Magnetic moments of TiV4CuBi2 (I4/mcm)

The starting structure is that of Ti5CuSb2 (I4/mcm), with the Ti on one of its sites replaced by V, and Sb replaced by Bi.

VASP relaxed the atoms and the lattice in PBE, with PBE PAW potentials (Ti_pv, V_pv, Cu, Bi), a 520 eV cutoff, Gaussian smearing of 0.1 eV and 6×6×6 k-points along the computed cell's own vectors. The spins are collinear and spin–orbit coupling is left out, so no moment has an orbital part. An atom's moment is the part within a sphere round it, so the atoms' moments needn't add up to the cell's. In a test, such moments on V to Ni lay typically 0.2 to 0.4 μB from measured ordered moments. In a test, a search of spin orders like the one below ended with antiparallel spins for three in four known antiferromagnets, and with parallel ones for seven in eight ferromagnets.

Computing times, on virtual CPUs of a shared Intel Xeon server
Method | k-points | Work | Runs | Total CPU time
PBE (VASP) | 6×6×6 | 1 cell of 16 atoms, relaxed | 10 | 9.6 h
A total includes any relaxation, mostly from another method's geometry, and further runs for band edges, spin states, other properties or references, whose cells and meshes can differ.

The PBE formation energy is against the pure elements, each relaxed by the same method, and has no fitted corrections. In a test on known compounds, such values lay typically 0.05 eV per atom from measured enthalpies, and over 0.18 in one case of ten.

The crystal is tetragonal (I4/mcm). Its 16-atom cell in POSCAR format:
TiV4CuBi2
1.0
-5.2428 5.2428 2.4755
5.2428 -5.2428 2.4755
5.2428 5.2428 -2.4755
Ti V Cu Bi
2 8 2 4
Direct
0.25 0.75 0.5
0.75 0.25 0.5
0.7073 0.5651 0.2724
0.2927 0.4349 0.7276
0.4349 0.7073 0.1422
0.5651 0.2927 0.8578
0.2073 0.9349 0.1422
0.0651 0.2073 0.2724
0.7927 0.0651 0.8578
0.9349 0.7927 0.7276
0.75 0.75 0
0.25 0.25 0
0.8297 0.3297 0.1593
0.3297 0.1703 0.5
0.1703 0.6703 0.8407
0.6703 0.8297 0.5

Spin moments in μB, in the same order of atoms:
PBE: 0.00 0.00 1.13 1.13 1.13 1.13 −1.13 −1.13 −1.13 −1.13 0.00 0.00 0.00 0.00 0.00 0.00

Net spin moment of the 16-atom cell: PBE gives 0.00 μB
Formation energy: PBE gives 0.256 eV/atom
Volume: PBE gives 17.01 Å³ per atom

In PBE the state given has antiparallel spins that cancel, and no gap or one of under 0.1 eV. Its spins started with sizes of 2.5 μB on V. The crystal was first relaxed from a start with parallel spins, and two other patterns of signs were then tried at that geometry. The lower lay 8 meV per atom of V below the first state, so it was relaxed in its turn and is the one given. The first had no atom with a moment of 0.1 μB or more, with a net moment of 0.00 μB for this cell. So small a difference leaves the true order open. The relaxation kept the symmetry of the atoms and their starting spins. Any distortions of under 0.02 Å were then averaged out.

As the formation energy is positive, the crystal is unstable against its elements in this method.